Relaxed structures: Na2GeO3

Superlattices of Na2GeO3 and Na2SiO3 were built with (001) interfaces. Each has n planes of Ge and then n of Si, and n was varied. Each stands free: its atoms and lattice relaxed, so the two kinds of layer share one in-plane lattice. The two pure crystals are given unstrained, in the same structure.

Na2GeO3 (Cmc21), relaxed in HSE06 (VASP):
{"group": "Cmc2_1", "cell": {"a": 10.868, "b": 6.24, "c": 4.929}, "sites": [["Ge", "4a", 0, 0.1636, 0.9641], ["Na", "8b", 0.1678, 0.3396, 0.4992], ["O", "4a", 0, 0.1025, 0.6039], ["O", "8b", 0.1359, 0.2953, 0.0245]]}

Na2GeO3 (Cmc21), relaxed in PBEsol (Quantum ESPRESSO):
{"group": "Cmc2_1", "cell": {"a": 10.852, "b": 6.243, "c": 4.903}, "sites": [["Ge", "4a", 0, 0.1641, 0.9654], ["Na", "8b", 0.1672, 0.3391, 0.5003], ["O", "4a", 0, 0.1062, 0.5989], ["O", "8b", 0.137, 0.2965, 0.0253]]}

Na2GeO3 (Cmc21), relaxed in SOGGA (VASP):
{"group": "Cmc2_1", "cell": {"a": 10.87, "b": 6.247, "c": 4.896}, "sites": [["Ge", "4a", 0, 0.1642, 0.9653], ["Na", "8b", 0.1672, 0.3392, 0.501], ["O", "4a", 0, 0.1059, 0.5985], ["O", "8b", 0.1369, 0.2961, 0.0248]]}

Na2GeO3 (Cmc21), relaxed in r2SCAN+rVV10 (VASP):
{"group": "Cmc2_1", "cell": {"a": 10.839, "b": 6.18, "c": 4.843}, "sites": [["Ge", "4a", 0, 0.1653, 0.9629], ["Na", "8b", 0.1677, 0.3381, 0.505], ["O", "4a", 0, 0.108, 0.5933], ["O", "8b", 0.1375, 0.297, 0.0246]]}

Na2GeO3 (Cmc21), relaxed in LDA (SIESTA):
{"group": "Cmc2_1", "cell": {"a": 10.769, "b": 6.201, "c": 4.766}, "sites": [["Ge", "4a", 0, 0.1664, 0.9671], ["Na", "8b", 0.1679, 0.3396, 0.5061], ["O", "4a", 0, 0.1122, 0.5857], ["O", "8b", 0.1393, 0.2993, 0.0252]]}

Na4SiGeO6 (Cm), 1 + 1 superlattice, relaxed in HSE06 (VASP):
{"group": "Cm", "cell": {"a": 6.169, "b": 10.705, "c": 4.878, "beta": 90.1}, "sites": [["Ge", "2a", 0.3412, 0.5, 0.5364], ["Na", "4b", 0.158, 0.3301, 0.0006], ["Na", "4b", 0.3378, 0.1636, 0.5026], ["O", "2a", 0.1019, 0, 0.3757], ["O", "2a", 0.4145, 0.5, 0.8959], ["O", "4b", 0.206, 0.3624, 0.4807], ["O", "4b", 0.2885, 0.1276, 0.9774], ["Si", "2a", 0.1618, 0, 0.0387]]}

Na4SiGeO6 (Cm), 1 + 1 superlattice, relaxed in PBEsol (Quantum ESPRESSO):
{"group": "Cm", "cell": {"a": 6.164, "b": 10.684, "c": 4.859, "beta": 90.11}, "sites": [["Ge", "2a", 0.3406, 0.5, 0.5357], ["Na", "4b", 0.1583, 0.3305, 0.9997], ["Na", "4b", 0.3377, 0.1632, 0.5021], ["O", "2a", 0.1054, 0, 0.3791], ["O", "2a", 0.4114, 0.5, 0.9006], ["O", "4b", 0.2049, 0.3612, 0.4798], ["O", "4b", 0.2892, 0.1285, 0.9762], ["Si", "2a", 0.1623, 0, 0.0382]]}

Na4SiGeO6 (Cm), 1 + 1 superlattice, relaxed in r2SCAN (VASP):
{"group": "Cm", "cell": {"a": 6.139, "b": 10.671, "c": 4.837, "beta": 90.11}, "sites": [["Ge", "2a", 0.34, 0.5, 0.5366], ["Na", "4b", 0.1582, 0.3299, 0.9987], ["Na", "4b", 0.3378, 0.1637, 0.5008], ["O", "2a", 0.1056, 0, 0.3807], ["O", "2a", 0.4113, 0.5, 0.9017], ["O", "4b", 0.2047, 0.361, 0.4796], ["O", "4b", 0.2895, 0.1284, 0.9763], ["Si", "2a", 0.1627, 0, 0.0394]]}

Na4SiGeO6 (Cm), 1 + 1 superlattice, relaxed in SOGGA (VASP):
{"group": "Cm", "cell": {"a": 6.171, "b": 10.706, "c": 4.859, "beta": 90.11}, "sites": [["Ge", "2a", 0.1597, 0, 0.4644], ["Na", "4b", 0.1623, 0.3367, 0.4983], ["Na", "4b", 0.3413, 0.1692, 0.0008], ["O", "2a", 0.0891, 0, 0.0995], ["O", "2a", 0.3951, 0.5, 0.6199], ["O", "4b", 0.2106, 0.3712, 0.0234], ["O", "4b", 0.2949, 0.1386, 0.5201], ["Si", "2a", 0.3378, 0.5, 0.9617]]}

Na4SiGeO6 (Cm), 1 + 1 superlattice, relaxed in r2SCAN+rVV10 (VASP):
{"group": "Cm", "cell": {"a": 6.115, "b": 10.632, "c": 4.803, "beta": 90.12}, "sites": [["Ge", "2a", 0.1606, 0, 0.4628], ["Na", "4b", 0.1613, 0.3358, 0.5001], ["Na", "4b", 0.3418, 0.1702, 0.0043], ["O", "2a", 0.0906, 0, 0.0948], ["O", "2a", 0.393, 0.5, 0.6157], ["O", "4b", 0.2103, 0.3711, 0.0237], ["O", "4b", 0.2959, 0.1395, 0.5208], ["Si", "2a", 0.3372, 0.5, 0.9596]]}

Na4SiGeO6 (Cm), 2 + 2 superlattice, relaxed in HSE06 (VASP):
{"group": "Cm", "cell": {"a": 6.172, "b": 10.705, "c": 9.766, "beta": 90.01}, "sites": [["Ge", "2a", 0.1661, 0, 0.2383], ["Ge", "2a", 0.3396, 0.5, 0.9794], ["Na", "4b", 0.1568, 0.3331, 0.7464], ["Na", "4b", 0.1646, 0.334, 0.2519], ["Na", "4b", 0.3358, 0.1646, 0.9941], ["Na", "4b", 0.3434, 0.1688, 0.5037], ["O", "2a", 0.0849, 0, 0.5575], ["O", "2a", 0.1018, 0, 0.0575], ["O", "2a", 0.4019, 0.5, 0.3145], ["O", "2a", 0.4113, 0.5, 0.8003], ["O", "4b", 0.2032, 0.3628, 0.008], ["O", "4b", 0.2137, 0.3721, 0.5127], ["O", "4b", 0.2831, 0.1276, 0.7538], ["O", "4b", 0.2995, 0.1376, 0.2672], ["Si", "2a", 0.1545, 0, 0.7245], ["Si", "2a", 0.3398, 0.5, 0.4831]]}

Na4SiGeO6 (Cm), 2 + 2 superlattice, relaxed in PBEsol (Quantum ESPRESSO):
{"group": "Cm", "cell": {"a": 6.164, "b": 10.682, "c": 9.73, "beta": 90.01}, "sites": [["Ge", "2a", 0.1671, 0, 0.2387], ["Ge", "2a", 0.339, 0.5, 0.9799], ["Na", "4b", 0.1564, 0.3334, 0.7472], ["Na", "4b", 0.1654, 0.3344, 0.2515], ["Na", "4b", 0.3355, 0.1643, 0.9941], ["Na", "4b", 0.3433, 0.1685, 0.5039], ["O", "2a", 0.0875, 0, 0.5559], ["O", "2a", 0.1057, 0, 0.0553], ["O", "2a", 0.3988, 0.5, 0.313], ["O", "2a", 0.4078, 0.5, 0.7981], ["O", "4b", 0.202, 0.3617, 0.0087], ["O", "4b", 0.2129, 0.3711, 0.5133], ["O", "4b", 0.2835, 0.1285, 0.7546], ["O", "4b", 0.301, 0.1388, 0.2675], ["Si", "2a", 0.1548, 0, 0.7248], ["Si", "2a", 0.3392, 0.5, 0.4834]]}

Na4SiGeO6 (Cm), 2 + 2 superlattice, relaxed in r2SCAN (VASP):
{"group": "Cm", "cell": {"a": 6.142, "b": 10.667, "c": 9.687, "beta": 90.03}, "sites": [["Ge", "2a", 0.1613, 0, 0.0204], ["Ge", "2a", 0.3327, 0.5, 0.7616], ["Na", "4b", 0.157, 0.3307, 0.4947], ["Na", "4b", 0.1635, 0.3355, 0.0059], ["Na", "4b", 0.3358, 0.1658, 0.7475], ["Na", "4b", 0.3421, 0.1669, 0.2524], ["O", "2a", 0.0917, 0, 0.2023], ["O", "2a", 0.1021, 0, 0.688], ["O", "2a", 0.3941, 0.5, 0.9452], ["O", "2a", 0.4127, 0.5, 0.445], ["O", "4b", 0.1995, 0.3609, 0.7321], ["O", "4b", 0.2159, 0.3716, 0.2458], ["O", "4b", 0.2877, 0.1287, 0.4868], ["O", "4b", 0.298, 0.1386, 0.9914], ["Si", "2a", 0.1616, 0, 0.5174], ["Si", "2a", 0.3447, 0.5, 0.2759]]}

Na4SiGeO6 (Cm), 2 + 2 superlattice, relaxed in SOGGA (VASP):
{"group": "Cm", "cell": {"a": 6.173, "b": 10.704, "c": 9.725, "beta": 90.02}, "sites": [["Ge", "2a", 0.1667, 0, 0.2384], ["Ge", "2a", 0.3389, 0.5, 0.9799], ["Na", "4b", 0.1572, 0.3335, 0.7475], ["Na", "4b", 0.1648, 0.3346, 0.2519], ["Na", "4b", 0.3358, 0.1643, 0.995], ["Na", "4b", 0.3428, 0.1684, 0.504], ["O", "2a", 0.0881, 0, 0.5555], ["O", "2a", 0.1053, 0, 0.055], ["O", "2a", 0.3987, 0.5, 0.3121], ["O", "2a", 0.4078, 0.5, 0.7981], ["O", "4b", 0.2025, 0.3618, 0.0086], ["O", "4b", 0.2127, 0.3709, 0.513], ["O", "4b", 0.2841, 0.1287, 0.7548], ["O", "4b", 0.3001, 0.1387, 0.2671], ["Si", "2a", 0.1553, 0, 0.725], ["Si", "2a", 0.3392, 0.5, 0.4832]]}

Na4SiGeO6 (Cm), 2 + 2 superlattice, relaxed in r2SCAN+rVV10 (VASP):
{"group": "Cm", "cell": {"a": 6.117, "b": 10.624, "c": 9.643, "beta": 90.01}, "sites": [["Ge", "2a", 0.1619, 0, 0.0205], ["Ge", "2a", 0.3328, 0.5, 0.7623], ["Na", "4b", 0.1575, 0.3314, 0.4953], ["Na", "4b", 0.1633, 0.3352, 0.0044], ["Na", "4b", 0.3364, 0.1656, 0.7468], ["Na", "4b", 0.3422, 0.1662, 0.2526], ["O", "2a", 0.0928, 0, 0.2032], ["O", "2a", 0.1033, 0, 0.6892], ["O", "2a", 0.3927, 0.5, 0.9466], ["O", "2a", 0.4109, 0.5, 0.4459], ["O", "4b", 0.1994, 0.3603, 0.7323], ["O", "4b", 0.2149, 0.3711, 0.2451], ["O", "4b", 0.2879, 0.1293, 0.4869], ["O", "4b", 0.2984, 0.139, 0.9905], ["Si", "2a", 0.1614, 0, 0.5176], ["Si", "2a", 0.3438, 0.5, 0.2757]]}

Na2SiO3 (Cmc21), relaxed in HSE06 (VASP):
{"group": "Cmc2_1", "cell": {"a": 10.543, "b": 6.094, "c": 4.821}, "sites": [["Na", "8b", 0.1656, 0.339, 0.5019], ["O", "4a", 0, 0.0836, 0.3746], ["O", "8b", 0.1293, 0.2879, 0.9836], ["Si", "4a", 0, 0.1576, 0.039]]}

Na2SiO3 (Cmc21), relaxed in PBEsol (Quantum ESPRESSO):
{"group": "Cmc2_1", "cell": {"a": 10.524, "b": 6.08, "c": 4.806}, "sites": [["Na", "8b", 0.1653, 0.3384, 0.5016], ["O", "4a", 0, 0.0862, 0.3777], ["O", "8b", 0.1302, 0.2888, 0.9826], ["Si", "4a", 0, 0.1584, 0.0386]]}

Na2SiO3 (Cmc21), relaxed in SOGGA (VASP):
{"group": "Cmc2_1", "cell": {"a": 10.544, "b": 6.095, "c": 4.811}, "sites": [["Na", "8b", 0.1651, 0.3386, 0.5013], ["O", "4a", 0, 0.0867, 0.3785], ["O", "8b", 0.1304, 0.2889, 0.9824], ["Si", "4a", 0, 0.1584, 0.0386]]}

Na2SiO3 (Cmc21), relaxed in r2SCAN+rVV10 (VASP):
{"group": "Cmc2_1", "cell": {"a": 10.454, "b": 6.046, "c": 4.76}, "sites": [["Na", "8b", 0.165, 0.34, 0.5002], ["O", "4a", 0, 0.0882, 0.3814], ["O", "8b", 0.1307, 0.2889, 0.9815], ["Si", "4a", 0, 0.1584, 0.0397]]}

Na2SiO3 (Cmc21), relaxed in LDA (SIESTA):
{"group": "Cmc2_1", "cell": {"a": 10.373, "b": 6.001, "c": 4.711}, "sites": [["Na", "8b", 0.1651, 0.3385, 0.4989], ["O", "4a", 0, 0.0913, 0.386], ["O", "8b", 0.1321, 0.2908, 0.981], ["Si", "4a", 0, 0.16, 0.0389]]}
